Computed properties of MnNi2SnS6 (Cm)

The starting structure is that of NiPS3 (C2/m), with P replaced by equal parts of Mn and Sn in one ordered arrangement.

Method
rev-vdW-DF2: plane-wave DFT (VASP), gave the structure

Computing times, on virtual CPUs of a shared server
Method | k-points | One run
rev-vdW-DF2 (VASP) | 6×6×6 | 3.1 min on 8 CPUs
One run is the wall time to compute the 10-atom cell from scratch, at fixed geometry with those k-points, plus any analysis of its bands, orbitals and charges, which differs between methods.

The density of states is a broadened average over interpolated bands, and can be 20% or more from the value at the Fermi level itself. The properties listed below are for a state with no moment on Mn or Ni. The formation energy's elemental references include antiferromagnetic fcc Mn and the S8 molecule. The k-mesh alone can make changes of about 3% in the density of states, so its trend here is hardly resolved.

Structure
The crystal is monoclinic (Cm). Its primitive cell in fractional coordinates:
a, b, c = 6.134, 6.134, 5.825 Å; α, β, γ = 103.4°, 103.4°, 119.31°
S 0.4735 0.8932 0.7515
S 0.1189 0.4471 0.2303
S 0.7624 0.7624 0.2448
S 0.2759 0.2759 0.7178
S 0.8932 0.4735 0.7515
S 0.4471 0.1189 0.2303
Mn 0.1456 0.1456 0.3076
Ni 0.333 0.6656 0.9999
Ni 0.6656 0.333 0.9999
Sn 0.8848 0.8848 0.7664

Properties
Method | Formation energy (eV/atom) | Volume per atom (Å³) | Density of states at E_F (states/eV per atom)
rev-vdW-DF2 | −0.435 | 16.98 | 0.55

It has no band gap in rev-vdW-DF2, and the states at the Fermi level are mainly Ni d, Mn d and S p.